Relaxed structures: MoVC2

In MoVC2, every V atom was replaced by Ti, Ta or W. Each began in the structure of MoVC2, and the atoms and the lattice relaxed within its symmetry.

MoTiC2 (P-3m1), relaxed in r2SCAN (our DFT code):
{"group": "P-3m1", "cell": {"a": 3.042, "c": 5.324}, "sites": [["C", "2d", "1/3", "2/3", 0.7492], ["Mo", "1a", 0, 0, 0], ["Ti", "1b", 0, 0, 0.5]]}

MoWC2 (P-3m1), relaxed in r2SCAN (our DFT code):
{"group": "P-3m1", "cell": {"a": 2.912, "c": 5.706}, "sites": [["C", "2d", "1/3", "2/3", 0.7485], ["Mo", "1a", 0, 0, 0], ["W", "1b", 0, 0, 0.5]]}

MoTaC2 (P-3m1), held on the lattice of MoVC2, relaxed in PBEsol (our DFT code):
{"group": "P-3m1", "cell": {"a": 2.866, "c": 5.449}, "sites": [["C", "2d", "1/3", "2/3", 0.7566], ["Mo", "1a", 0, 0, 0], ["Ta", "1b", 0, 0, 0.5]]}

MoTaC2 (P-3m1), held on the lattice of MoVC2, relaxed in LDA (Quantum ESPRESSO):
{"group": "P-3m1", "cell": {"a": 2.851, "c": 5.421}, "sites": [["C", "2d", "1/3", "2/3", 0.7558], ["Mo", "1a", 0, 0, 0], ["Ta", "1b", 0, 0, 0.5]]}

MoTaC2 (P-3m1), held on the lattice of MoVC2, relaxed in r2SCAN (our DFT code):
{"group": "P-3m1", "cell": {"a": 2.906, "c": 5.414}, "sites": [["C", "2d", "1/3", "2/3", 0.7558], ["Mo", "1a", 0, 0, 0], ["Ta", "1b", 0, 0, 0.5]]}
